Relaxed structures: RhPd3Te6

In RhPd3Te6, one Te atom in 18 (site 2 of 2) was replaced by Cl, Se or Br. All runs used one cell of 30 atoms, in which the atoms and the lattice relaxed.

RhPd3Te6 (R3), relaxed in PBEsol:
{"group": "R3", "cell": {"a": 7.071, "c": 16.15}, "sites": [["Pd", "3a", 0, 0, 0.0073], ["Pd", "3a", 0, 0, 0.1936], ["Pd", "3a", 0, 0, 0.4999], ["Rh", "3a", 0, 0, 0.688], ["Te", "9b", 0.0047, 0.6853, 0.5976], ["Te", "9b", 0.0128, 0.3369, 0.7641]]}

RhPd3Te6 (R3), relaxed in r2SCAN (doubtful: it relaxed to a cell whose proportions differ from the given one's by over 8%):
{"group": "R3", "cell": {"a": 6.939, "c": 17.639}, "sites": [["Pd", "3a", 0, 0, 0.1971], ["Pd", "3a", 0, 0, 0.4969], ["Pd", "3a", 0, 0, 0], ["Rh", "3a", 0, 0, 0.6957], ["Te", "9b", 0.0014, 0.7002, 0.5983], ["Te", "9b", 0.0279, 0.3547, 0.763]]}

RhPd3Te6 (R3), relaxed in HISS (doubtful: it relaxed to a cell whose proportions differ from the given one's by over 8%):
{"group": "R3", "cell": {"a": 6.942, "c": 17.131}, "sites": [["Pd", "3a", 0, 0, 0.5025], ["Pd", "3a", 0, 0, 0.8034], ["Pd", "3a", 0, 0, 0.9995], ["Rh", "3a", 0, 0, 0.305], ["Te", "9b", 0.0048, 0.3115, 0.9039], ["Te", "9b", 0.0339, 0.6682, 0.068]]}

RhPd3Te6 (R3), relaxed in HSE06:
{"group": "R3", "cell": {"a": 6.968, "c": 17.094}, "sites": [["Pd", "3a", 0, 0, 0.5034], ["Pd", "3a", 0, 0, 0.8027], ["Pd", "3a", 0, 0, 0.9999], ["Rh", "3a", 0, 0, 0.3047], ["Te", "9b", 0.0059, 0.3127, 0.9037], ["Te", "9b", 0.0337, 0.6686, 0.0682]]}

Cl substituting for Te (site 2 of 2) in RhPd3Te6 (R3), 1 in 18, relaxed in PBEsol:
30
Lattice="-3.3716 6.1699 0.1393 3.5229 6.2579 0.1429 -0.0081 -0.4029 -16.1587" pbc="T T T"
Pd -3.34 5.755 -15.871
Rh 0.071 7.958 -15.651
Te -1.077 1.704 -14.653
Te -1.112 5.974 -14.344
Te -0.862 9.979 -14.262
Pd 0.061 3.772 -13.37
Pd -0.075 -0.196 -13.007
Te 1.01 5.892 -11.76
Te 1.05 1.897 -11.706
Te 1.287 10.017 -11.729
Rh -0.064 3.883 -10.377
Pd 0.1 8.012 -10.433
Te -1.004 10.05 -9.059
Cl -1.045 5.658 -9.047
Te 2.346 8.069 -8.989
Pd 0.235 12.061 -7.755
Pd 0.15 8.207 -7.447
Te 1.035 1.856 -6.646
Te 1.344 6.039 -6.412
Te 1.175 10.195 -6.025
Pd 0.146 3.94 -5.182
Rh -0.002 -0.051 -5.066
Te -0.931 6.14 -3.899
Te -0.952 1.946 -3.684
Te 2.354 4.171 -3.679
Pd 0.11 8.157 -2.477
Pd 0.033 4.218 -2.212
Te 1.116 10.33 -0.974
Te -2.14 8.242 -0.941
Te 1.123 6.262 -0.842

Cl substituting for Te (site 2 of 2) in RhPd3Te6 (R3), 1 in 18, relaxed in r2SCAN:
30
Lattice="-3.4108 6.0023 0.0476 3.4851 6.0452 0.0311 0.0385 -0.0944 -17.5759" pbc="T T T"
Pd -3.353 5.917 -17.52
Rh 0.098 7.955 -17.006
Te -1.235 6.004 -15.771
Te 2.455 7.81 -15.836
Te -0.908 10.089 -15.804
Pd 0.087 3.946 -14.67
Pd 3.464 5.979 -14.042
Te -2.086 3.85 -12.953
Te 1.06 2.144 -12.853
Te 1.028 5.778 -12.843
Pd 0.05 7.979 -11.609
Rh -0.049 3.909 -11.242
Cl -1.07 5.785 -10.013
Te 2.171 7.974 -9.97
Te -1.045 9.794 -9.959
Pd -3.346 5.884 -8.784
Pd 0.114 8.062 -8.2
Te 1.461 6.01 -7.078
Te -2.322 7.778 -7.091
Te -2.348 4.164 -6.941
Pd 0.101 4.004 -5.863
Rh 0.02 0.034 -5.346
Te -0.995 2.159 -4.166
Te -0.999 5.892 -4.184
Te 2.187 4.097 -4.131
Pd 0.075 8.051 -2.926
Pd 0.034 4.037 -2.381
Te 1.082 6.232 -1.148
Te -2.021 8.015 -1.148
Te 1.105 9.865 -1.138

Cl substituting for Te (site 2 of 2) in RhPd3Te6 (R3), 1 in 18, relaxed in HSE06:
30
Lattice="-3.3891 6.0277 0.0759 3.5112 6.0979 0.0535 0.0513 -0.1743 -17.0766" pbc="T T T"
Pd -3.31 5.889 -16.996
Rh 0.141 7.953 -16.5
Te -1.008 1.723 -15.414
Te -1.186 5.986 -15.289
Te -0.85 10.098 -15.317
Pd 0.123 3.916 -14.25
Pd 3.497 5.972 -13.619
Te -2.055 3.788 -12.601
Te 1.07 2.088 -12.489
Te 1.047 5.74 -12.441
Pd 0.075 7.956 -11.264
Rh -0.048 3.847 -10.9
Te 2.201 7.933 -9.67
Te -0.986 9.783 -9.659
Cl -1.065 5.642 -9.649
Pd 0.211 11.898 -8.432
Pd 0.148 8.054 -7.947
Te 1.071 1.772 -6.982
Te 1.503 6.026 -6.85
Te 1.156 10.2 -6.545
Pd 0.145 4.023 -5.668
Rh 0.037 0.057 -5.197
Te -0.942 5.964 -4.066
Te -0.987 2.181 -4.039
Te 2.227 4.152 -3.984
Pd 0.117 8.117 -2.803
Pd 0.048 4.089 -2.3
Te 1.104 6.288 -1.076
Te -1.995 8.082 -1.085
Te 1.141 9.953 -1.062

Se substituting for Te (site 2 of 2) in RhPd3Te6 (R3), 1 in 18, relaxed in PBEsol:
30
Lattice="-3.5328 6.0903 -0.0501 3.5246 6.0855 -0.0181 -0.0793 0.0973 -16.1095" pbc="T T T"
Pd 3.414 6.168 -16.002
Rh -0.111 8.199 -15.798
Te -1.353 6.227 -14.568
Te 2.217 8.13 -14.561
Te -1.211 10.258 -14.562
Pd -0.126 4.157 -13.417
Pd 3.428 6.197 -12.98
Te 0.986 6.122 -11.873
Te 1.048 2.283 -11.822
Te -2.345 4.181 -11.781
Pd -0.103 8.219 -10.631
Rh -0.075 4.232 -10.362
Te -1.247 2.131 -9.247
Se -1.095 6.254 -9.241
Te 2.241 4.074 -9.094
Pd -3.44 6.176 -8.174
Pd 0.019 8.114 -7.697
Te -2.342 4.199 -6.617
Te 1.325 6.039 -6.577
Te -2.386 8.021 -6.524
Pd -0.004 4.056 -5.305
Rh -0.01 12.143 -5.124
Te -1.129 2.038 -3.863
Te -1.216 5.986 -3.855
Te 2.279 4.101 -3.823
Pd -0.025 8.104 -2.741
Pd -0.028 4.033 -2.287
Te 1.124 6.185 -1.151
Te -2.263 8.082 -1.161
Te 1.07 10.043 -1.155

Se substituting for Te (site 2 of 2) in RhPd3Te6 (R3), 1 in 18, relaxed in r2SCAN (doubtful: it relaxed to a cell whose proportions differ from the given one's by over 8%):
30
Lattice="-3.4567 5.9833 -0.0296 3.4617 5.9862 -0.0083 -0.0464 0.0474 -17.576" pbc="T T T"
Pd 3.4 6.021 -17.576
Rh -0.06 8.019 -17.071
Te -1.394 6.067 -15.87
Te 2.3 7.86 -15.885
Te -1.095 10.15 -15.886
Pd -0.072 4.037 -14.671
Pd 3.385 6.053 -14.077
Te 0.98 2.278 -12.857
Te -2.167 4.057 -12.859
Te 0.949 5.877 -12.916
Pd -0.062 8.04 -11.666
Rh -0.063 4.126 -11.171
Se -1.02 6.189 -10.061
Te 2.156 8.059 -10.069
Te -1.155 9.888 -10.007
Pd -3.375 6.035 -8.929
Pd 0.025 7.976 -8.34
Te -2.37 4.18 -7.165
Te 1.408 5.96 -7.147
Te -2.376 7.764 -7.105
Pd 0.013 3.969 -5.915
Rh 0 11.934 -5.433
Te -1.041 2.096 -4.21
Te 2.132 4.008 -4.192
Te -1.1 5.789 -4.222
Pd -0.005 7.957 -3.023
Pd -0.009 3.969 -2.422
Te 1.034 6.17 -1.216
Te -2.084 7.957 -1.23
Te 1.023 9.764 -1.231

Se substituting for Te (site 2 of 2) in RhPd3Te6 (R3), 1 in 18, relaxed in HSE06:
30
Lattice="-3.4731 6.0069 -0.0452 3.4737 6.0073 -0.0118 -0.0768 0.0761 -17.0322" pbc="T T T"
Pd 3.379 6.064 -17.035
Rh -0.094 8.071 -16.559
Te -1.428 6.106 -15.396
Te 2.274 7.919 -15.407
Te -1.14 10.211 -15.406
Pd -0.106 4.077 -14.227
Pd 3.37 6.106 -13.641
Te 0.967 2.322 -12.461
Te -2.206 4.107 -12.458
Te 0.923 5.936 -12.532
Pd -0.088 8.106 -11.307
Rh -0.079 4.177 -10.842
Se -1.043 6.247 -9.764
Te 2.158 8.106 -9.79
Te -1.195 9.967 -9.691
Pd -3.403 6.091 -8.674
Pd 0.019 8.021 -8.097
Te -2.377 4.207 -6.976
Te 1.406 5.987 -6.929
Te -2.388 7.8 -6.882
Pd 0.002 3.982 -5.736
Rh -0.009 11.968 -5.293
Te -1.064 2.092 -4.092
Te 2.136 4.011 -4.066
Te -1.117 5.808 -4.102
Pd -0.018 7.978 -2.949
Pd -0.019 3.977 -2.351
Te 1.037 6.189 -1.187
Te -2.101 7.988 -1.197
Te 1.017 9.793 -1.208

Br substituting for Te (site 2 of 2) in RhPd3Te6 (R3), 1 in 18, relaxed in PBEsol:
30
Lattice="-3.3941 6.1913 0.1623 3.5026 6.2541 0.1722 -0.0251 -0.4786 -16.2266" pbc="T T T"
Pd -3.372 5.696 -15.922
Rh 0.035 7.89 -15.69
Te -1.1 1.614 -14.706
Te -1.143 5.891 -14.405
Te -0.902 9.904 -14.294
Pd 0.033 3.687 -13.442
Pd -0.064 -0.295 -13.076
Te 1.056 1.818 -11.802
Te 0.995 5.816 -11.828
Te 1.254 9.923 -11.742
Rh -0.054 3.779 -10.442
Pd 0.071 7.91 -10.44
Te -1.013 10.032 -9.122
Br -1.041 5.673 -9.049
Te 2.303 8.028 -8.964
Pd 0.108 12.031 -7.685
Pd 0.089 8.228 -7.437
Te 0.977 1.882 -6.671
Te 1.275 6.07 -6.339
Te 1.094 10.196 -5.967
Pd 0.101 3.93 -5.159
Rh -0.013 -0.029 -5.079
Te -0.961 6.16 -3.88
Te 2.337 4.156 -3.686
Te -0.944 1.932 -3.636
Pd 0.072 8.169 -2.444
Pd 0.023 4.238 -2.204
Te -2.167 8.279 -0.904
Te 1.08 10.349 -0.94
Te 1.108 6.27 -0.819

Br substituting for Te (site 2 of 2) in RhPd3Te6 (R3), 1 in 18, relaxed in r2SCAN:
30
Lattice="-3.4246 6.0096 0.0649 3.4815 6.0424 0.0402 0.0572 -0.1265 -17.6512" pbc="T T T"
Rh 0.111 7.92 -17.069
Te 2.47 7.762 -15.901
Te -0.9 10.05 -15.868
Te -1.219 5.96 -15.846
Pd 0.107 3.898 -14.749
Pd 3.498 5.921 -14.118
Te -2.058 3.798 -13.016
Te 1.094 2.096 -12.949
Te 1.064 5.727 -12.921
Pd 0.071 7.931 -11.664
Rh -0.002 3.845 -11.313
Br -1.045 5.832 -10.035
Te 2.165 7.974 -9.981
Te -1.027 9.781 -10.009
Pd 0.07 11.932 -8.724
Pd 0.083 8.073 -8.195
Te 1.062 1.792 -7.146
Te 1.433 6.027 -7.044
Te 1.096 10.215 -6.89
Pd 0.076 4.01 -5.856
Rh 0.015 0.041 -5.345
Te -0.999 2.163 -4.154
Te -1.017 5.898 -4.169
Te 2.18 4.094 -4.135
Pd 0.062 8.057 -2.914
Pd 0.032 4.041 -2.375
Te 1.08 6.234 -1.143
Te -2.03 8.023 -1.134
Te 1.096 9.867 -1.122
Pd -3.4 6.015 0.065

Br substituting for Te (site 2 of 2) in RhPd3Te6 (R3), 1 in 18, relaxed in HISS:
30
Lattice="-3.3868 6.0142 0.0972 3.4955 6.0761 0.0734 0.0533 -0.2257 -17.1971" pbc="T T T"
Rh 0.136 7.859 -16.598
Te 2.496 7.715 -15.454
Te -1.191 5.879 -15.398
Te -0.858 10.004 -15.42
Pd 0.121 3.823 -14.353
Pd 3.5 5.858 -13.731
Te -2.037 3.685 -12.689
Te 1.076 2 -12.617
Te 1.052 5.633 -12.557
Pd 0.066 7.841 -11.332
Rh -0.023 3.737 -10.999
Br -1.049 5.633 -9.704
Te 2.154 7.87 -9.701
Te -0.963 9.705 -9.733
Pd 0.146 11.85 -8.404
Pd 0.113 8.034 -7.963
Te 1.032 1.785 -7.024
Te 1.479 6.041 -6.82
Te 1.121 10.209 -6.504
Pd 0.125 4.045 -5.663
Rh 0.045 0.092 -5.209
Te -0.985 2.214 -4.038
Te 2.221 4.146 -4.005
Te -0.944 5.974 -4.04
Pd 0.113 8.119 -2.77
Pd 0.055 4.087 -2.305
Te 1.101 6.276 -1.075
Te -1.987 8.068 -1.066
Te 1.141 9.917 -1.009
Pd -3.355 6.044 0.097

Br substituting for Te (site 2 of 2) in RhPd3Te6 (R3), 1 in 18, relaxed in HSE06:
30
Lattice="-3.4044 6.0372 0.098 3.5021 6.0931 0.0743 0.0533 -0.2308 -17.1476" pbc="T T T"
Rh 0.13 7.873 -16.543
Te 2.493 7.729 -15.405
Te -0.867 10.013 -15.366
Te -1.196 5.9 -15.345
Pd 0.117 3.821 -14.323
Pd 3.504 5.87 -13.677
Te 1.081 2.006 -12.573
Te -2.061 3.688 -12.648
Te 1.053 5.661 -12.53
Pd 0.068 7.868 -11.28
Rh -0.02 3.764 -10.974
Br -1.046 5.694 -9.695
Te 2.174 7.923 -9.651
Te -0.981 9.767 -9.707
Pd 0.133 11.905 -8.391
Pd 0.108 8.084 -7.919
Te 1.037 1.8 -6.995
Te 1.465 6.055 -6.8
Te 1.113 10.23 -6.514
Pd 0.116 4.041 -5.653
Rh 0.036 0.078 -5.196
Te -0.982 2.195 -4.016
Te 2.223 4.151 -3.99
Te -0.965 5.978 -4.034
Pd 0.103 8.129 -2.779
Pd 0.049 4.092 -2.285
Te 1.102 6.283 -1.067
Te -2.004 8.084 -1.061
Te 1.132 9.945 -1.015
Pd -3.371 6.055 0.098
